Relaxed structures: Mg2Ir3Sb

The outermost plane of Mg on both faces of a (10-10) film of Mg2Ir3Sb was replaced by Zn, Cd or In. The film has 12 atoms in its cell. They relaxed, at the in-plane lattice that an earlier step gave it.

A (10-10) film of Mg2Ir3Sb, about 8 Å thick (on the ordered crystal's own axes), relaxed in PBEsol:
12
Lattice="4.4264 0 0 0 5.4015 0 0 0 19.3888" pbc="T T F"
Mg 0 0.99 6.398
Ir 0 3.75 6.8
Ir 2.213 0.136 7.713
Sb 2.213 2.77 7.651
Ir 0 1.915 9.113
Mg 0 4.663 9.141
Mg 2.213 0.738 10.247
Ir 2.213 3.486 10.275
Sb 0 2.631 11.738
Ir 0 5.266 11.675
Ir 2.213 1.651 12.588
Mg 2.213 4.412 12.99

A (10-10) film of Mg2Ir3Sb, about 8 Å thick (on the ordered crystal's own axes), with Zn for the outermost Mg, relaxed in PBEsol:
12
Lattice="4.4264 0 0 0 5.4015 0 0 0 19.5912" pbc="T T F"
Zn 0 0.875 6.715
Ir 0 3.711 6.893
Ir 2.213 0.177 7.821
Sb 2.213 2.798 7.754
Ir 0 1.91 9.218
Mg 0 4.651 9.236
Mg 2.213 0.751 10.355
Ir 2.213 3.492 10.373
Sb 0 2.604 11.838
Ir 0 5.225 11.77
Ir 2.213 1.691 12.699
Zn 2.213 4.526 12.877

A (10-10) film of Mg2Ir3Sb, about 8 Å thick (on the ordered crystal's own axes), with Cd for the outermost Mg, relaxed in PBEsol:
12
Lattice="4.4264 0 0 0 5.4015 0 0 0 19.5912" pbc="T T F"
Cd 0 0.932 6.341
Ir 0 3.688 6.882
Ir 2.213 0.144 7.837
Sb 2.213 2.782 7.793
Ir 0 1.886 9.217
Mg 0 4.646 9.223
Mg 2.213 0.755 10.369
Ir 2.213 3.516 10.374
Sb 0 2.619 11.799
Ir 0 5.258 11.754
Ir 2.213 1.713 12.709
Cd 2.213 4.469 13.25

A (10-10) film of Mg2Ir3Sb, about 8 Å thick (on the ordered crystal's own axes), with In for the outermost Mg, relaxed in PBEsol:
12
Lattice="4.4264 0 0 0 5.4015 0 0 0 19.5912" pbc="T T F"
In 0 0.994 6.358
Ir 0 3.753 6.865
Ir 2.213 0.197 7.788
Sb 2.213 2.855 7.802
Ir 0 1.904 9.188
Mg 0 4.652 9.248
Mg 2.213 0.75 10.343
Ir 2.213 3.498 10.404
Sb 0 2.547 11.789
Ir 0 5.204 11.803
Ir 2.213 1.648 12.726
In 2.213 4.408 13.234
